Relaxed structures: CaLa2Pt2

Films of CaLa2Pt2 with (100) faces were cut to different thicknesses. Each has the bulk's composition, and bare surfaces. Indices refer to the conventional cell of the ordered crystal (P4/mbm). The in-plane lattice was held at the bulk's, and all atoms relaxed.

The (100) surface of CaLa2Pt2 (P4/mbm), 4.0 Å film, relaxed in r2SCAN:
5
Lattice="8.0402 0 0 0 4.1068 0 0 0 15.5409" pbc="T T F"
La 4.088 2.053 6.09
Pt 2.688 0 7.73
Ca 0 0 7.77
Pt 5.353 0 7.811
La 3.952 2.053 9.451

The (100) surface of CaLa2Pt2 (P4/mbm), 4.0 Å film, relaxed in PBEsol:
5
Lattice="7.9351 0 0 0 4.0465 0 0 0 15.5409" pbc="T T F"
La 4.379 2.023 6.152
Pt 2.664 0 7.475
Ca 0 0 7.77
Pt 5.271 0 8.066
La 3.557 2.023 9.389

The (100) surface of CaLa2Pt2 (P4/mbm), 7.9 Å film, relaxed in r2SCAN:
10
Lattice="8.0402 0 0 0 4.1068 0 0 0 19.5083" pbc="T T F"
Ca 0.194 0 6.347
La 4.081 2.053 6.803
Pt 5.646 0 8.235
Pt 2.472 0 8.275
La 7.707 2.053 9.26
La 3.687 2.053 10.249
Pt 6.492 0 11.233
Pt 1.626 0 11.273
La 0.061 2.053 12.706
Ca 4.215 0 13.161

The (100) surface of CaLa2Pt2 (P4/mbm), 7.9 Å film, relaxed in PBEsol:
10
Lattice="7.9351 0 0 0 4.0465 0 0 0 19.5083" pbc="T T F"
Ca 0.052 0 6.382
La 3.983 2.023 6.862
Pt 2.404 0 8.332
Pt 5.541 0 8.323
La 7.858 2.023 9.243
La 3.89 2.023 10.265
Pt 1.573 0 11.186
Pt 6.372 0 11.177
La 0.015 2.023 12.646
Ca 4.02 0 13.126
